Relaxed structures: SnSSe

One point defect at a time was put into SnSSe: S vacancy (site 1 of 2); S vacancy (site 2 of 2). The perfect cell has 24 atoms. Its lattice was held, and the atoms relaxed.

SnSSe (R3m), relaxed in r2SCAN:
{"group": "R3m", "cell": {"a": 7.566, "c": 18.482}, "sites": [["S", "3a", 0, 0, 0.1301], ["S", "9b", 0.0168, 0.5084, 0.1255], ["Se", "3a", 0, 0, 0.6262], ["Se", "9b", 0.0047, 0.5024, 0.6241], ["Sn", "3a", 0, 0, 0.3756], ["Sn", "9b", 0.1676, 0.3352, 0.2064]]}

SnSSe (R3m), relaxed in HSE06:
{"group": "R3m", "cell": {"a": 7.554, "c": 18.461}, "sites": [["S", "3a", 0, 0, 0.131], ["S", "9b", 0.0189, 0.5094, 0.1258], ["Se", "3a", 0, 0, 0.6255], ["Se", "9b", 0.0031, 0.5016, 0.6238], ["Sn", "3a", 0, 0, 0.3755], ["Sn", "9b", 0.1676, 0.3353, 0.2064]]}

A neutral S vacancy (site 1 of 2) in SnSSe (R3m), 24-atom cell, spin-polarized, relaxed in r2SCAN:
23
Lattice="3.783 -6.5524 0 7.5661 0 0 -3.783 -2.1841 12.3211" pbc="T T T"
Sn 3.684 -2.136 0.763
S 7.558 -6.626 2.334
S 5.583 -3.124 2.281
S 3.832 -6.528 2.427
S 1.973 -3.235 2.409
Sn 3.842 -4.298 3.795
Sn 1.952 -1.089 3.82
Sn 5.7 -1.05 3.823
Se 5.893 -5.317 5.268
Se 3.845 -2.141 5.438
Se 2.007 -5.438 5.458
Se 0.048 -2.132 5.45
Sn 4.139 -6.391 6.834
S 5.604 -7.632 8.405
S 0.112 -4.847 8.531
S 3.813 -4.555 8.517
Sn -0.461 -2.268 9.638
Sn 5.688 -5.684 10.058
Sn 1.878 -5.241 10.18
Se 1.622 -3.01 11.422
Se 3.604 -6.643 11.493
Se -2.116 -3.491 11.611
Se 0.031 -6.631 11.687

A neutral S vacancy (site 1 of 2) in SnSSe (R3m), 24-atom cell, spin-polarized, relaxed in PBEsol:
23
Lattice="3.7497 -6.4947 0 7.4994 0 0 -3.7497 -2.1649 12.2125" pbc="T T T"
Sn 3.654 -2.109 0.761
S 5.55 -3.11 2.244
S 7.483 -6.536 2.304
S 3.79 -6.471 2.375
S 1.928 -3.223 2.36
Sn 3.8 -4.265 3.757
Sn 1.921 -1.085 3.785
Sn 5.632 -1.042 3.795
Se 5.864 -5.255 5.23
Se 1.947 -5.373 5.425
Se 0.025 -2.16 5.415
Se 3.787 -2.137 5.421
Sn 4.085 -6.347 6.761
S 5.578 -7.597 8.319
S 0.101 -4.773 8.425
S 3.78 -4.499 8.441
Sn -0.404 -2.245 9.576
Sn 5.645 -5.636 9.968
Sn 1.876 -5.194 10.09
Se 1.645 -2.946 11.33
Se 3.594 -6.593 11.442
Se -2.124 -3.432 11.502
Se 0.059 -6.601 11.58

A neutral S vacancy (site 2 of 2) in SnSSe (R3m), 24-atom cell, relaxed in r2SCAN:
23
Lattice="3.783 -6.5524 0 7.5661 0 0 -3.783 -2.1841 12.3211" pbc="T T T"
Sn 3.768 -1.98 0.822
S 1.816 -2.941 2.222
S 5.72 -2.941 2.222
S 7.551 -6.603 2.5
Sn 3.768 -4.64 3.383
Sn 2.052 -1.31 4.046
Sn 5.484 -1.31 4.046
Se 1.816 -5.619 5.353
Se 5.72 -5.619 5.353
Se 3.768 -2.689 5.416
Se -0.015 -2.286 5.423
Sn 3.768 -6.526 6.958
S 1.969 -7.534 8.508
S 5.567 -7.534 8.508
S 3.768 -4.438 8.501
S -0.015 -4.336 8.589
Sn 1.886 -5.398 10.017
Sn 5.65 -5.398 10.017
Sn -0.015 -2.099 9.978
Se -1.934 -3.139 11.529
Se 1.903 -3.139 11.529
Se -0.015 -6.459 11.629
Se 3.768 -6.476 11.604

A neutral S vacancy (site 2 of 2) in SnSSe (R3m), 24-atom cell, relaxed in PBEsol:
23
Lattice="3.7497 -6.4947 0 7.4994 0 0 -3.7497 -2.1649 12.2125" pbc="T T T"
Sn 3.735 -1.966 0.809
S 1.777 -2.941 2.19
S 5.693 -2.941 2.19
S 7.484 -6.537 2.482
Sn 3.735 -4.614 3.327
Sn 2.03 -1.314 4.018
Sn 5.439 -1.314 4.018
Se 1.77 -5.544 5.294
Se 5.7 -5.544 5.294
Se 3.735 -2.717 5.39
Se -0.015 -2.29 5.418
Sn 3.735 -6.438 6.889
S 1.932 -7.46 8.417
S 5.537 -7.46 8.417
S 3.735 -4.356 8.423
S -0.015 -4.292 8.488
Sn 1.871 -5.345 9.933
Sn 5.599 -5.345 9.933
Sn -0.015 -2.072 9.884
Se -1.943 -3.093 11.435
Se 1.913 -3.093 11.435
Se -0.015 -6.433 11.541
Se 3.735 -6.42 11.538

A neutral S vacancy (site 2 of 2) in SnSSe (R3m), 24-atom cell, relaxed in HSE06:
23
Lattice="3.7772 -6.5422 0 7.5543 0 0 -3.7772 -2.1807 12.3071" pbc="T T T"
Sn 3.762 -1.96 0.824
S 1.813 -2.913 2.212
S 5.711 -2.913 2.212
S 7.539 -6.605 2.511
Sn 3.762 -4.631 3.36
Sn 2.052 -1.323 4.049
Sn 5.472 -1.323 4.049
Se 1.826 -5.631 5.338
Se 5.698 -5.631 5.338
Se 3.762 -2.709 5.401
Se -0.015 -2.287 5.424
Sn 3.762 -6.527 6.952
S 1.977 -7.515 8.508
S 5.547 -7.515 8.508
S 3.762 -4.446 8.491
S -0.015 -4.327 8.598
Sn 1.883 -5.384 10.007
Sn 5.641 -5.384 10.007
Sn -0.015 -2.09 9.97
Se -1.922 -3.13 11.51
Se 1.892 -3.13 11.51
Se 3.762 -6.456 11.58
Se -0.015 -6.427 11.617
